Crystal record: Cr2NiAu (P4/mmm)

Cr2NiAu was derived from Cr2PtCu (P4/mmm) by replacing Pt by Ni, then replacing Cu by Au.

Structure relaxed by PBEsol in the program VASP. Also run on that structure: the hybrid HSE06 (our DFT code).

Computing times, on virtual CPUs of a shared AMD EPYC server
Method | k-points | One run
PBEsol (VASP) | 11×11×5 | not given
SCAN+rVV10 (VASP) | 11×11×5 | not given
HSE06 (our DFT code) | 9×9×4 | 71 s on 12 CPUs
HSE03 (our DFT code) | 9×9×4 | 68 s on 12 CPUs
PBEsol+DMFT (w2dynamics) | 18×18×16 | not given
One run is the wall time to compute the 8-atom cell from scratch, at fixed geometry with those k-points, plus any analysis of its bands, orbitals and charges, which differs between methods. DMFT's k-points and times are for primitive cells, which can have fewer atoms, and one run covers its bands and all the iterations of its loop.

A machine-learned potential finds that this structure, once disturbed, distorts and gains at least 18 meV per atom. The anisotropy is the energy with the spins across an axis, as a mean over such directions, less that with them along it. Here that axis is the magnetic structure's main axis of symmetry. It is the spin-orbit part alone, with no dipolar or shape energy, for a perfectly ordered crystal at 0 K, from the magnetic force theorem on a finer k-mesh than the one listed (in the first method, 18×18×8). In tests on 17 metals, PBEsol gave the measured sign for 16, but came within a factor of two for only 10. HSE06 tends to make a metal's bands too wide and its moments too large, so a GGA is often nearer to measurement. Bulk Cr2NiAu was computed with one antiparallel order, which can lower its symmetry. At its relaxed geometry under PBEsol, the parallel order ends about 190 meV per magnetic atom higher, and no other order was tried.

The crystal is tetragonal (P4/mmm). Its 8-atom cell in fractional coordinates:
a, b, c = 3.618, 3.618, 7.819 Å; α, β, γ = 90°, 90°, 90°
Cr 0 0.5 0.25
Cr 0.5 0 0.25
Cr 0 0.5 0.75
Cr 0.5 0 0.75
Au 0.5 0.5 0
Au 0.5 0.5 0.5
Ni 0 0 0
Ni 0 0 0.5

Method | Formation energy (eV/atom) | Spin moment per atom (μB) | Volume per atom (Å³) | Magnetocrystalline anisotropy (positive for an easy axis), in meV/atom
PBEsol | 0.166 | 0.00 | 12.79 | 0.106
HSE06 | n/a | 0.22 | n/a | n/a

It has no band gap in PBEsol, and the states at the Fermi level are mainly Cr d and Ni d. It has none in HSE06 or HSE03 either. In our DFT code, PBEsol gives a magnetocrystalline anisotropy (positive for an easy axis) of 0.134 meV/atom. r2SCAN in our DFT code has no result, as its electronic state failed the program's own checks. Dynamical mean-field theory (PBEsol+DMFT in w2dynamics; U = 4.5 eV and J = 0.7 eV on Cr d; U = 8.5 eV and J = 0.93 eV on Ni d) describes the paramagnet at 600 K. Such results depend on U and J. The paramagnet is a bad metal, in which d electrons of Cr scatter too strongly to form quasiparticles, so it has no mass enhancement. It has unscreened d moments of up to 2.7 μB.

At 0 K, PBEsol in our DFT code finds no imaginary vibration at the zone centre, though the machine-learned potential PET-OMat-S finds it unstable, with imaginary vibration at the zone centre (down to 78i cm⁻¹). In PBEsol it is unstable against its elements.